Relaxed structures: SrRh2Ge2

Films of SrRh2Ge2 with (101) faces were cut to different thicknesses. Each has the bulk's composition, and bare surfaces. Indices refer to the conventional cell of the ordered crystal (I4/mmm). The in-plane lattice was held at the bulk's, and all atoms relaxed.

SrRh2Ge2 (I4/mmm), relaxed in PBE (GPAW):
{"group": "I4/mmm", "cell": {"a": 4.234, "c": 10.898}, "sites": [["Ge", "4e", 0, 0, 0.3674], ["Rh", "4d", 0, 0.5, 0.25], ["Sr", "2a", 0, 0, 0]]}

The (101) surface of SrRh2Ge2 (I4/mmm), 3.9 Å film, relaxed in PBE (GPAW):
5
Lattice="4.2344 0 0 -2.1172 5.8467 0 0 0 15.8975" pbc="T T F"
Ge 0 4.608 6.294
Rh 2.117 4.054 7.15
Sr 0 1.531 7.949
Rh 0 4.856 8.748
Ge 2.117 4.302 9.604

The (101) surface of SrRh2Ge2 (I4/mmm), 7.9 Å film, relaxed in PBE (GPAW):
10
Lattice="4.2344 0 0 -2.1172 5.8467 0 0 0 19.8364" pbc="T T F"
Ge 0 4.896 6.476
Rh 2.117 4.154 7.18
Sr 0 1.546 7.653
Rh 0 4.776 9.008
Ge 2.117 3.578 9.519
Ge 2.117 1.017 10.318
Rh 2.117 5.665 10.828
Sr 0 3.048 12.183
Rh 2.117 0.44 12.657
Ge 2.117 5.545 13.361

The (101) surface of SrRh2Ge2 (I4/mmm), 11.8 Å film, relaxed in PBE (GPAW):
15
Lattice="4.2344 0 0 -2.1172 5.8467 0 0 0 23.7753" pbc="T T F"
Ge 0 4.78 6.416
Rh 2.117 4.062 7.146
Sr 0 1.458 7.646
Rh 0 4.765 8.968
Ge 2.117 3.588 9.489
Ge 2.117 0.926 10.427
Rh 2.117 5.61 10.897
Sr 0 3.063 11.888
Rh 2.117 0.516 12.878
Ge 2.117 5.2 13.348
Ge 2.117 2.538 14.286
Rh 0 1.361 14.807
Sr 0 4.668 16.13
Rh 2.117 2.064 16.629
Ge 0 1.346 17.36
